Crystal record: TiTe2S (P21/m)

TiTe2S was modelled from TiS3 (P21/m) by replacing 66.7% of the S by Te in an ordered pattern.

How was it computed?
The geometry is from r2SCAN+D3(BJ) (our DFT code, 500 eV cutoff) under symmetry constraints. Single-point runs followed with LDA (VASP). Values from the hybrid HSE06+D3(BJ) (our DFT code) and rVV10 (our DFT code) follow a separate relaxation.

Computing times, on virtual CPUs of a shared Intel Xeon server
Method | k-points | One run
r2SCAN+D3(BJ) (our DFT code) | 7×10×4 | 96 s on 2 CPUs
r2SCAN+D3(BJ) (VASP) | 7×10×4 | not given
rVV10 (our DFT code) | 7×10×4 | 2.4 min on 1 CPU
LDA (VASP) | 7×10×4 | not given
r2SCAN+SOC (our DFT code) | 7×10×4 | 4 min on 2 CPUs
HISS (our DFT code) | 4×6×2 | 2 min on 2 CPUs
HSE06+D3(BJ) (our DFT code) | 7×10×4 | 1.7 min on 8 CPUs
One run is the wall time to compute the 8-atom cell from scratch, at fixed geometry with those k-points, plus any analysis of its bands, orbitals and charges, which differs between methods.

The formation energy's elemental references include the S8 molecule. HSE06+D3(BJ) (our DFT code): In tests on layered crystals, this functional made a layer's own lattice about 1% too small, and put the layers about 3% too close. HSE06+D3(BJ) tends to make a metal's bands too wide and its moments too large, so a GGA is often nearer to measurement. The density of states is a broadened average over interpolated bands, and can be 20% or more from the value at the Fermi level itself.

What does the calculation predict?
Property | r2SCAN+D3(BJ) | HSE06+D3(BJ) | rVV10 | LDA
Formation energy (eV/atom) | −0.789 | −0.842 | −0.660 | n/a
Volume per atom (Å³) | 23.75 | 21.39 | 24.58 | n/a
Density of states within 0.4 eV of E_F (states/eV per atom) | 0.25 | 0.17 | 0.30 | 0.30

It has no band gap in r2SCAN+D3(BJ), and the states at the Fermi level are mainly Te p and Ti d. It has none in HSE06+D3(BJ) either.

What is known of its stability?
At 0 K, r2SCAN+D3(BJ) finds no imaginary vibration at the zone centre. Its r2SCAN+D3(BJ) energy of mixing from TiS3 and TiTe3 in the P21/m structure is +13 meV/atom.

Where are the atoms?
The crystal is monoclinic (P21/m). Its primitive cell in extended XYZ format, in Å:
8
Lattice="5.4041 0 -0.1933 0 3.6409 0 -1.6033 0 9.7158" pbc="T T T"
S -0.897 2.731 7.79
S 4.698 0.91 1.732
Te 2.104 2.731 8.173
Te 1.697 0.91 1.35
Te 3.211 2.731 4.216
Te 0.59 0.91 5.306
Ti 0.473 2.731 3.128
Ti 3.328 0.91 6.394